Trigonal Ni3Ga2VO8 from first principles

The starting structure is that of V2AlO4 (R-3m), with the V on one of its sites replaced by Ni, and Al replaced by Ga.

Method
VASP relaxed the atoms and the lattice in PBE+U, with PBE PAW potentials (O, V_pv, Ni_pv, Ga_d), a 520 eV cutoff, Gaussian smearing of 0.05 eV, U = 3.25 eV on V d, U = 6.2 eV on Ni d and 5×5×5 k-points along the computed cell's own vectors. r2SCAN was run once at that geometry, with no U, from the same starting spins. The spins are collinear and spin–orbit coupling is left out, so no moment has an orbital part. An atom's moment is the part within a sphere round it, so the atoms' moments needn't add up to the cell's. In a test, such moments on V to Ni lay typically 0.2 to 0.4 μB from measured ordered moments. In a test, a search of spin orders like the one below ended with antiparallel spins for three in four known antiferromagnets, and with parallel ones for seven in eight ferromagnets.

Computing times, on virtual CPUs of a shared Intel Xeon server
Method | k-points | Work | Runs | Total CPU time
PBE+U (VASP) | 5×5×5 | 1 cell of 14 atoms, relaxed | 10 | 5.7 h
r2SCAN (VASP) | 5×5×5 | 1 cell of 14 atoms, fixed geometry | 1 | 20 min
A total includes any relaxation, mostly from another method's geometry, and further runs for band edges, spin states, other properties or references, whose cells and meshes can differ.

The PBE+U formation energy is against the pure elements, each relaxed by the same method but with no U on V or Ni. It includes the fitted corrections of Wang et al. (2021) that the Materials Project uses: −0.687 eV for each O, −1.700 eV for each V and −2.541 eV for each Ni. In a test on known compounds, such values lay typically 0.05 eV per atom from measured enthalpies, and over 0.18 in one case of ten. It doesn't show whether the crystal is stable against other compounds.

Structure
The crystal is trigonal (R-3m). Its 14-atom cell in JSON:
{"lattice_angstrom": [[2.9465, 1.7012, 4.8885], [-2.9465, 1.7012, 4.8885], [0.0, -3.4023, 4.8885]], "species": ["O", "O", "O", "O", "O", "O", "O", "O", "V", "Ni", "Ni", "Ni", "Ga", "Ga"], "fractional": [[0.2375, 0.7638, 0.7638], [0.2362, 0.2362, 0.7625], [0.2362, 0.7625, 0.2362], [0.241, 0.241, 0.241], [0.7638, 0.7638, 0.2375], [0.7625, 0.2362, 0.2362], [0.7638, 0.2375, 0.7638], [0.759, 0.759, 0.759], [0.0, 0.0, 0.0], [0.0, 0.5, 0.0], [0.5, 0.0, 0.0], [0.0, 0.0, 0.5], [0.6328, 0.6328, 0.6328], [0.3672, 0.3672, 0.3672]]}

Spin moments in μB, in the same order of atoms:
PBE+U: 0.04 0.04 0.04 0.08 0.04 0.04 0.04 0.08 1.09 1.77 1.77 1.77 0.03 0.03
r2SCAN: 0.08 0.08 0.08 0.12 0.08 0.08 0.08 0.12 1.12 1.65 1.65 1.65 0.03 0.03

Results
Net spin moment of the 14-atom cell: PBE+U gives 7.00 μB, r2SCAN gives 7.00 μB
Formation energy: PBE+U gives −1.903 eV/atom
Volume: PBE+U gives 10.50 Å³ per atom

In PBE+U the state given has parallel spins, and a gap at the computed k-points. Its spins started with sizes of 3 μB on V and 1 μB on Ni. The crystal was first relaxed from a start with parallel spins, and two other patterns of signs were then tried at that geometry. The first state is the one given. The nearest other had antiparallel spins that cancel, and lay within 1 meV per atom of Ni or V of it, above or below. So small a difference leaves the true order open. The relaxation kept the symmetry of the atoms and their starting spins. Any distortions of under 0.02 Å were then averaged out.